Computed properties of HfPd3Au2 (Cmmm)

HfPd3Au2 was built from TiPd3Au2 (Cmmm) by replacing Ti by Hf.

We optimised the atoms and lattice with plane-wave r2SCAN in our DFT code, keeping the symmetry. For comparison we relaxed it with the hybrid HSE06 (our DFT code), PBEsol (our DFT code) and the machine-learned potential SevenNet-l3i5.

Computing times, on virtual CPUs of a shared Intel Xeon server
Method | k-points | One run
r2SCAN (our DFT code) | 9×9×9 | 2.3 min on 1 CPU
r2SCAN (VASP) | 9×9×9 | not given
PBEsol (our DFT code) | 9×9×9 | 67 s on 1 CPU
r2SCAN (our DFT code, second run) | 9×9×9 | 1.9 min on 1 CPU
HSE12 (our DFT code) | 7×7×7 | 86 s on 6 CPUs
HSE06 (our DFT code) | 7×7×7 | 62 s on 6 CPUs
RPA@PBEsol (VASP) | n/a | not given
SevenNet-l3i5 | n/a | under 1 s on 1 CPU
One run is the wall time to compute the 6-atom cell from scratch, at fixed geometry with those k-points, plus any analysis of its bands, orbitals and charges, which differs between methods. The RPA's time for a cell covers about twenty starts of its program, on the primitive cell and several k-meshes, which count as one run.

HSE06 tends to make a metal's bands too wide and its moments too large, so a GGA is often nearer to measurement. The density of states is a broadened average over interpolated bands, and can be 20% or more from the value at the Fermi level itself.

The crystal is orthorhombic (Cmmm). Its primitive cell in fractional coordinates:
a, b, c = 6.498, 6.498, 3.915 Å; α, β, γ = 90°, 90°, 143.47°
Hf 0 0 0
Pd 0.5 0.5 0.5
Pd 0.8374 0.1626 0.5
Pd 0.1626 0.8374 0.5
Au 0.6633 0.3367 0
Au 0.3367 0.6633 0

At 0 K, r2SCAN finds no imaginary vibration at the zone centre. The RPA's numerical error is about 5 meV per atom in a crystal with a clear gap and 15 in one without (40 in a magnetic metal), or at times three times that, so it doesn't resolve smaller differences. In RPA@PBEsol (VASP), at the r2SCAN geometry and so with some strain energy, this crystal's formation energy from the elements is −0.604 eV/atom.

Property | r2SCAN | HSE06 | PBEsol | SevenNet-l3i5
Formation energy (eV/atom) | −0.604 | −0.688 | −0.601 | −0.577
Volume per atom (Å³) | 16.40 | 16.42 | 16.02 | 16.95
Bulk modulus (GPa) | n/a | n/a | 190 | 147
Density of states at E_F (states/eV per atom) | 0.31 | 0.27 | 0.34 | n/a
Shear modulus (GPa) | n/a | n/a | 74 | 42
Debye temperature from elasticity (K) | n/a | n/a | 289 | 221
Highest phonon at Γ (cm⁻¹) | 172 | 172 | 179 | 158

It has no band gap in r2SCAN. It has none in HSE12 or HSE06 either.